Crystal record: TiVSi2 (Immm)

The starting structure is that of TiSi (Pmm2), with 1/2 of the Ti replaced by V in one ordered arrangement.

Method
GPAW relaxed the cell in PBEsol, with GPAW's PBE PAW data sets, plane waves to 550 eV, Gaussian smearing of 0.1 eV. A copy was also relaxed with the machine-learned potential PET-OMat-S.

Computing times, on virtual CPUs of a shared server
Method | k-points | One run
PBEsol (GPAW) | 14×14×14 | 2.1 min on 6 CPUs
PET-OMat-S | n/a | under 1 s on 1 CPU
One run is the wall time to compute the 4-atom cell from scratch, at fixed geometry with those k-points, plus any analysis of its bands, orbitals and charges, which differs between methods.

The density of states is a broadened average over interpolated bands, and can be 20% or more from the value at the Fermi level itself. The Fermi velocity is from interpolated bands, which at times puts it 10 to 20% too low.

Structure
The crystal is orthorhombic, Immm (No. 71), with a = 3.423 Å, b = 4.237 Å, c = 7.442 Å. Its sites are Si 4j (0, 1/2, 0.247); Ti 2a (0, 0, 0); V 2c (0, 0, 1/2).

Properties
Property | PBEsol | PET-OMat-S
Formation energy (eV/atom) | −0.489 | −0.421
Volume per atom (Å³) | 13.49 | 13.83
Bulk modulus (GPa) | n/a | 149
Density of states at E_F (states/eV per atom) | 0.64 | n/a
Mean Fermi velocity (10⁵ m/s) | 4.1 | n/a

It has no band gap in PBEsol, and the states at the Fermi level are mainly V d and Ti d.

Stability
At 0 K, PET-OMat-S finds it unstable, with imaginary vibration in a supercell of 32 atoms (down to 68i cm⁻¹).